Computed properties of TlVF8 (Amm2)

This crystal was built from InNbF8 (Amm2; itself made from GeF4 by substitution) by replacing In by Sc, then replacing Sc by Tl, then replacing Nb by V.

VASP relaxed the cell in HSE06, with PBE PAW potentials (F, V_sv, Tl_d), a 520 eV cutoff, Gaussian smearing of 0.02 eV, 25% exact exchange screened at 0.2 1/Å, and energies, forces and stresses corrected to twice the k-points along each axis by r2SCAN's change. That geometry also served for G0W0@r2SCAN (VASP). A copy was also relaxed with r2SCAN (VASP).

Computing times, on virtual CPUs of a shared AMD EPYC server
Method | k-points | One run
HSE06 (VASP) | 2×3×3 | 4.9 min on 6 CPUs
r2SCAN (VASP) | 4×6×6 | 5.4 min on 1 CPU
DSH (VASP) | 2×3×3 | 3.6 min on 6 CPUs
G0W0@r2SCAN (VASP) | 2×4×4 | 6 min on 16 CPUs
evGW0@r2SCAN (VASP) | 2×2×2 | 4.9 min on 8 CPUs
G0W0+BSE (VASP) | 3×5×5 | 5 min on 16 CPUs
One run is the wall time to compute the 10-atom cell from scratch, at fixed geometry with those k-points, plus any analysis of its bands, orbitals and charges, which differs between methods. One run of DSH (VASP) leaves out the run for its permittivity. Semilocal runs correct the energies, forces and stresses of HSE06 (VASP) for a coarse k-mesh, and a single run's time leaves them out. The time of a method with +BSE in its name includes its semilocal bands and screening, but not the run whose gap it borrows.

The G0W0@r2SCAN gap is rough, as its basis and k-mesh aren't fully converged. Spin-orbit coupling is left out of the properties listed below, though the crystal holds Tl. Optical values are for the mean permittivity over polarisations, from direct transitions, broadened by 0.1 eV or more, and lack excitons, local fields and phonons. They have a k-mesh of their own (8×12×12), which can leave them a few per cent off. For G0W0@r2SCAN they come from the transitions of r2SCAN, all moved by the difference between the direct gaps, which can jump by a few tenths of an eV where that gap changes its k-point or its bands. For HSE06 they come from its own bands, often on a coarser mesh. The onset of absorption is not the band gap. In tests on known crystals, it was typically 23% too low in PBEsol and 8% too low in r2SCAN, but 9% too high with the hybrid HSE06. The HSE06 k-mesh is coarse, which can put its gap about 0.1 eV off.

The crystal is orthorhombic (Amm2). Its primitive cell in POSCAR format:
TlVF8
1.0
7.0216 0 0
0 3.1294 3.1058
0 -3.1294 3.1058
F V Tl
8 1 1
Direct
0 0.357 0.8708
0.3083 0.8321 0.8321
0 0.8708 0.357
0.3149 0.4272 0.4272
0.5 0.9157 0.373
0.6851 0.4272 0.4272
0.5 0.373 0.9157
0.6917 0.8321 0.8321
0.5 0.6043 0.6043
0 0.8607 0.8607

At 0 K, the machine-learned potential PET-MAD-S 1.6 finds no imaginary vibration in a supercell of 80 atoms.

Property | HSE06 | G0W0@r2SCAN | r2SCAN
Band gap (eV) | 3.19 | 4.11 | 2.05
Formation energy (eV/atom) | −2.368 | n/a | −2.515
Volume per atom (Å³) | 13.65 | n/a | 13.33
Onset of strong absorption (10 per μm), in eV | 4.83 | 5.67 | 3.45

In HSE06 the gap is indirect; the conduction edge is mainly Tl s and V d. The self-consistent evGW0@r2SCAN in the program VASP gives a band gap of 4.62 eV. The hybrid DSH in the program VASP disagrees on the band gap, giving 5.43 eV. Excitons were added by the Bethe-Salpeter equation (G0W0+BSE, in VASP), on r2SCAN bands moved rigidly to the gap of G0W0@r2SCAN. In tests, such excitons' binding energies lay 10 to 90% above those of published calculations. The ions are held still. In a polar crystal their screening weakens the real binding, at times severalfold if it is well under 1 eV. Too narrow a borrowed gap puts the excitons too low by as much, and an index too high. In G0W0+BSE, the lowest direct exciton's binding energy is 2.43 eV, the lowest bright exciton's energy is 3.64 eV and the onset of strong absorption is 3.55 eV. The binding energy counts from the smallest direct gap, and that exciton is dark or weak.